Relaxed structures: TaNbN2

One point defect at a time was put into TaNbN2: N vacancy (next to 2 Nb and 4 Ta); Nb vacancy. The perfect cell has 32 atoms. Its lattice was held, and the atoms relaxed.

A neutral Nb vacancy in TaNbN2 (Pmm2), 32-atom cell, relaxed in PBE (VASP):
{"group": "Fmm2", "cell": {"a": 11.563, "b": 11.828, "c": 10.239}, "sites": [["N", "8d", 0.1248, 0, 0.7896], ["N", "8d", 0.1272, 0, 0.2787], ["N", "16e", 0.1229, 0.2491, 0.2913], ["N", "16e", 0.1253, 0.1242, 0.0416], ["N", "16e", 0.1282, 0.1326, 0.549], ["Nb", "4a", 0, 0, 0.9577], ["Nb", "8b", 0.25, 0.25, 0.4617], ["Nb", "8c", 0, 0.2472, 0.4617], ["Nb", "8d", 0.2383, 0, 0.4583], ["Ta", "8c", 0, 0.1218, 0.2075], ["Ta", "8c", 0, 0.1269, 0.7054], ["Ta", "16e", 0.2499, 0.1251, 0.2074]]}
